Relaxed structures: Li2CoCrO4

In Li2CoCrO4, one Co atom in 8 was replaced by Fe or Ni. All runs used one cell of 64 atoms, in which the atoms and the lattice relaxed.

Li2CoCrO4 (P2/m), spin-polarized, relaxed in PBEsol:
{"group": "P2/m", "cell": {"a": 4.905, "b": 2.828, "c": 4.996, "beta": 109.01}, "sites": [["Co", "1f", 0, 0.5, 0.5], ["Cr", "1g", 0.5, 0, 0.5], ["Li", "1a", 0, 0, 0], ["Li", "1e", 0.5, 0.5, 0], ["O", "2m", 0.2343, 0, 0.7194], ["O", "2n", 0.2514, 0.5, 0.2713]]}

Li2CoCrO4 (P2/m), spin-polarized, relaxed in HSEsol:
{"group": "P2/m", "cell": {"a": 4.887, "b": 2.815, "c": 4.971, "beta": 109.14}, "sites": [["Co", "1f", 0, 0.5, 0.5], ["Cr", "1g", 0.5, 0, 0.5], ["Li", "1a", 0, 0, 0], ["Li", "1e", 0.5, 0.5, 0], ["O", "2m", 0.2322, 0, 0.7187], ["O", "2n", 0.2504, 0.5, 0.2747]]}

Fe substituting for Co in Li2CoCrO4 (P2/m), 1 in 8, spin-polarized, relaxed in PBEsol:
64
Lattice="-3.2907 5.6603 -4.7433 -3.2718 -5.6501 -4.7441 -9.8386 0.0163 -0.0068" pbc="T T T"
Li -11.487 0.014 -9.473
O -10.706 -1.387 -8.202
O -5.775 -1.418 -8.188
O -13.101 0.019 -8.156
O -10.693 1.434 -8.198
O -5.775 1.418 -8.196
O -8.173 0.01 -8.144
Cr -9.867 -2.789 -7.117
Co -12.307 -1.392 -7.122
Co -7.384 -1.405 -7.114
Cr -9.845 0.018 -7.119
Cr -4.925 0.004 -7.114
Co -12.303 1.434 -7.121
Co -7.384 1.425 -7.117
Cr -14.762 2.849 -7.122
O -11.52 -2.8 -6.082
O -13.909 -1.402 -6.056
O -11.508 0.017 -6.088
O -6.595 0.012 -6.089
O -11.505 2.848 -6.085
O -6.595 2.841 -6.09
O -6.53 -2.749 -5.996
O -8.993 -1.393 -6.036
O -13.914 1.433 -6.043
O -8.993 1.433 -6.039
Li -13.115 0.011 -4.764
Li -5.756 1.428 -4.757
Li -13.12 2.853 -4.768
Li -10.652 -4.225 -4.749
Li -5.722 -4.237 -4.734
Li -8.201 -2.804 -4.734
Li -3.28 -2.822 -4.745
Li -10.658 -1.397 -4.749
Li -5.739 -1.405 -4.745
Li -8.197 0.013 -4.746
Li -10.664 1.432 -4.749
Li -8.204 2.845 -4.749
Li -10.667 4.259 -4.748
Li -5.748 4.251 -4.745
Li -3.292 5.656 -4.741
O -2.484 -1.417 -3.455
O -4.947 -0.06 -3.495
O -12.242 1.42 -3.515
O -7.416 1.433 -3.456
O -4.955 2.891 -3.466
O -9.808 -2.81 -3.41
O -4.882 -2.821 -3.402
O -7.407 -1.391 -3.441
O -9.796 0.007 -3.415
O -9.828 2.844 -3.408
Cr -6.552 -2.813 -2.377
Co -9.008 -1.401 -2.375
Co -4.093 -1.404 -2.377
Cr -11.449 -0.004 -2.381
Cr -6.545 0.03 -2.376
Co -9.022 1.429 -2.377
Fe -4.103 1.42 -2.373
Cr -1.66 2.811 -2.37
O -10.61 -1.406 -1.296
O -5.702 -1.392 -1.303
O -3.251 -0.05 -1.281
O -8.216 0.013 -1.346
O -10.628 1.424 -1.297
O -5.802 1.437 -1.238

Fe substituting for Co in Li2CoCrO4 (P2/m), 1 in 8, spin-polarized, relaxed in r2SCAN (doubtful):
64
Lattice="-3.3468 5.7253 -4.7743 -3.3628 -5.7594 -4.8037 -10.0785 -0.0142 0.0066" pbc="T T T"
Li -11.719 -0.032 -9.555
O -10.853 -1.453 -8.282
O -5.887 -1.448 -8.251
O -13.475 -0.036 -8.281
O -10.865 1.392 -8.281
O -5.85 1.405 -8.291
O -8.355 -0.094 -8.235
Co -7.541 -1.455 -7.181
Co -12.585 -1.444 -7.176
Cr -10.037 -0.021 -7.172
Cr -5.045 -0.024 -7.166
Co -12.589 1.399 -7.175
Co -7.55 1.406 -7.178
O -6.727 -2.841 -6.154
O -11.701 -2.9 -6.091
O -14.307 -1.474 -6.076
O -9.2 -1.482 -6.122
O -11.671 -0.06 -6.082
O -14.313 1.407 -6.069
O -9.249 1.408 -6.065
O -11.703 2.835 -6.068
O -6.745 2.907 -6.122
O -6.642 0.014 -6.04
Li -10.923 -4.328 -4.795
Li -5.87 -4.321 -4.792
Li -8.41 -2.884 -4.78
Li -3.396 -2.901 -4.801
Li -10.916 -1.463 -4.788
Li -5.876 -1.456 -4.791
Li -13.421 -0.043 -4.796
Li -8.357 -0.011 -4.781
Li -10.909 1.402 -4.78
Li -5.883 1.408 -4.79
Li -8.409 2.849 -4.769
Li -3.38 2.845 -4.801
Li -10.908 4.279 -4.773
Li -5.868 4.286 -4.776
O -10.16 -2.867 -3.493
O -5.111 -2.926 -3.542
O -7.525 -1.453 -3.5
O -2.553 -1.43 -3.46
O -10.13 -0.026 -3.485
O -7.523 1.415 -3.497
O -2.486 1.425 -3.49
O -5.097 2.792 -3.517
O -10.104 2.865 -3.479
O -5.026 -0.071 -3.428
Cr -6.708 -2.888 -2.416
Cr -1.716 -2.891 -2.41
Co -9.246 -1.482 -2.4
Co -4.212 -1.457 -2.401
Cr -6.736 -0.02 -2.384
Cr -1.684 -0.015 -2.378
Co -9.234 1.416 -2.386
Fe -4.195 1.424 -2.389
Cr -11.732 2.853 -2.387
Cr -6.706 2.862 -2.4
O -10.978 -1.474 -1.293
O -5.866 -1.464 -1.331
O -8.365 -0.032 -1.293
O -3.293 0.055 -1.262
O -10.946 1.418 -1.275
O -5.904 1.422 -1.288
Li -10.06 -0.016 -0.003

Ni substituting for Co in Li2CoCrO4 (P2/m), 1 in 8, spin-polarized, relaxed in PBEsol:
64
Lattice="-3.2744 5.6602 -4.7297 -3.2772 -5.6593 -4.7266 -9.8258 -0.0024 -0.0043" pbc="T T T"
O -10.677 -1.416 -8.164
O -5.763 -1.412 -8.173
O -10.675 1.414 -8.175
O -5.76 1.415 -8.17
O -13.078 -0.003 -8.126
O -8.163 0.008 -8.127
Co -12.281 -1.413 -7.093
Co -7.373 -1.407 -7.097
Cr -9.827 0.001 -7.097
Cr -4.913 0 -7.089
Co -12.283 1.414 -7.096
Co -7.37 1.415 -7.094
Cr -4.913 2.829 -7.09
O -11.491 -2.828 -6.062
O -11.487 -0.001 -6.062
O -6.576 0.001 -6.058
O -11.488 2.831 -6.066
O -6.577 2.822 -6.06
O -6.554 -2.8 -6.05
O -13.888 -1.412 -6.018
O -8.98 -1.412 -6.017
O -13.89 1.414 -6.016
O -8.98 1.415 -6.017
Li -5.741 -4.251 -4.741
Li -10.652 -4.245 -4.733
Li -8.193 -2.84 -4.74
Li -3.282 -2.826 -4.726
Li -10.646 -1.416 -4.731
Li -5.733 -1.415 -4.729
Li -8.183 -0.004 -4.731
Li -3.272 0.01 -4.718
Li -10.64 1.413 -4.729
Li -5.724 1.421 -4.716
Li -8.184 2.832 -4.731
Li -3.277 2.823 -4.716
Li -10.644 4.243 -4.733
Li -5.731 4.245 -4.73
Li -3.279 5.657 -4.729
O -12.212 1.405 -3.488
O -9.804 -2.832 -3.4
O -4.889 -2.831 -3.399
O -7.403 -1.421 -3.444
O -2.485 -1.418 -3.441
O -9.8 -0.004 -3.4
O -4.911 -0.03 -3.408
O -7.4 1.412 -3.442
O -9.787 2.836 -3.402
O -4.944 2.891 -3.445
Cr -6.552 -2.83 -2.368
Co -9.011 -1.419 -2.369
Co -4.092 -1.423 -2.361
Cr -6.559 -0.006 -2.362
Cr -1.642 0.003 -2.364
Co -9.007 1.413 -2.368
Ni -4.094 1.415 -2.366
Cr -11.455 2.832 -2.374
Cr -6.546 2.826 -2.367
O -10.614 -1.417 -1.298
O -5.702 -1.418 -1.285
O -3.244 -0.062 -1.287
O -8.227 -0.009 -1.334
O -10.614 1.415 -1.293
O -5.801 1.421 -1.247
Li -4.911 0.006 -0.015

Ni substituting for Co in Li2CoCrO4 (P2/m), 1 in 8, spin-polarized, relaxed in r2SCAN (doubtful):
64
Lattice="-3.282 5.6948 -4.7592 -3.3895 -5.8025 -4.8137 -10.0424 -0.0933 0.0212" pbc="T T T"
O -10.807 -1.518 -8.263
O -5.844 -1.531 -8.29
O -13.413 -0.241 -8.274
O -8.363 -0.106 -8.305
O -5.821 1.348 -8.285
O -10.839 1.335 -8.219
Cr -10.03 -2.999 -7.18
Co -12.543 -1.564 -7.187
Co -7.536 -1.524 -7.175
Cr -9.959 -0.109 -7.171
Cr -5.008 -0.102 -7.175
Co -12.522 1.286 -7.157
Co -7.501 1.333 -7.168
Cr -5.042 2.775 -7.164
O -6.715 -3.037 -6.153
O -11.71 -2.937 -6.091
O -14.271 -1.648 -6.072
O -9.22 -1.55 -6.053
O -11.645 -0.057 -6.124
O -6.639 -0.109 -6.054
O -14.205 1.238 -6.095
O -9.181 1.318 -6.05
O -11.631 2.814 -6.04
O -6.639 2.772 -6.031
Li -10.914 -4.447 -4.788
Li -5.868 -4.378 -4.836
Li -8.384 -3.007 -4.805
Li -3.386 -2.921 -4.822
Li -10.881 -1.561 -4.777
Li -5.86 -1.514 -4.788
Li -8.333 -0.108 -4.754
Li -3.335 -0.022 -4.771
Li -10.848 1.325 -4.767
Li -10.827 4.188 -4.75
Li -5.806 4.234 -4.761
Li -5.851 1.349 -4.74
Li -8.336 2.772 -4.748
Li -3.317 2.816 -4.75
O -5.08 -2.92 -3.522
O -7.491 -1.474 -3.483
O -2.499 -1.479 -3.523
O -10.052 -0.185 -3.464
O -12.465 1.306 -3.503
O -7.477 1.378 -3.479
O -10.042 2.729 -3.468
O -10.117 -3.065 -3.431
O -5.004 0.008 -3.423
O -5.02 2.78 -3.444
Cr -6.712 -2.927 -2.401
Co -9.219 -1.559 -2.368
Co -4.183 -1.505 -2.401
Cr -6.693 -0.046 -2.359
Cr -1.689 -0.029 -2.396
Co -9.186 1.34 -2.371
Ni -4.165 1.387 -2.381
Cr -11.68 2.726 -2.382
O -10.954 -1.605 -1.292
O -5.876 -1.498 -1.286
O -8.331 -0.049 -1.273
O -3.31 -0.006 -1.318
O -10.896 1.302 -1.263
O -5.908 1.374 -1.239
Li -10.036 -0.091 0.007
Li -5.013 -0.042 -0.013

Ni substituting for Co in Li2CoCrO4 (P2/m), 1 in 8, spin-polarized, relaxed in HSEsol:
64
Lattice="-3.2682 5.6557 -4.7116 -3.2534 -5.6314 -4.6928 -9.7711 0.0129 -0.011" pbc="T T T"
O -10.65 -1.382 -8.103
O -5.742 -1.394 -8.112
O -12.999 0.026 -8.087
O -8.112 0.036 -8.081
O -10.632 1.437 -8.122
O -5.742 1.426 -8.115
Co -12.225 -1.382 -7.052
Co -7.346 -1.379 -7.071
Cr -9.783 0.029 -7.059
Cr -4.894 0.017 -7.051
Co -12.221 1.439 -7.064
Co -7.336 1.432 -7.058
Cr -14.66 2.848 -7.069
Cr -4.89 -2.803 -7.047
O -11.441 -2.795 -6.026
O -6.578 -2.804 -6.049
O -13.822 -1.382 -5.995
O -8.929 -1.378 -6.003
O -11.449 0.032 -6.029
O -6.558 0.02 -6.026
O -13.811 1.44 -6.006
O -8.929 1.439 -6.002
O -6.559 2.829 -6.036
O -11.444 2.852 -6.041
Li -5.693 -4.263 -4.692
Li -10.603 -4.207 -4.7
Li -8.148 -2.797 -4.7
Li -3.263 -2.813 -4.693
Li -10.587 -1.389 -4.708
Li -5.702 -1.395 -4.703
Li -13.027 0.019 -4.716
Li -8.141 0.022 -4.712
Li -10.572 1.429 -4.716
Li -5.71 1.472 -4.713
Li -8.151 2.843 -4.712
Li -3.288 2.856 -4.709
Li -5.709 4.248 -4.712
Li -10.595 4.255 -4.718
Li -8.13 5.641 -4.715
Li -13.038 5.666 -4.723
O -4.912 2.926 -3.46
O -9.726 -2.81 -3.387
O -4.845 -2.811 -3.38
O -7.353 -1.396 -3.421
O -2.474 -1.413 -3.403
O -9.733 0.017 -3.391
O -4.826 0.013 -3.356
O -7.368 1.423 -3.418
O -2.497 1.403 -3.39
O -9.744 2.835 -3.388
Cr -6.509 -2.808 -2.354
Co -8.949 -1.396 -2.364
Cr -6.514 0.012 -2.358
Co -8.961 1.427 -2.362
Ni -4.075 1.42 -2.356
Cr -6.522 2.848 -2.375
Co -4.058 -1.412 -2.335
Cr -1.628 -0.007 -2.337
O -10.525 -1.396 -1.313
O -5.661 -1.397 -1.293
O -3.238 -0.086 -1.252
O -8.177 0.018 -1.336
O -10.553 1.43 -1.305
O -5.653 1.437 -1.322
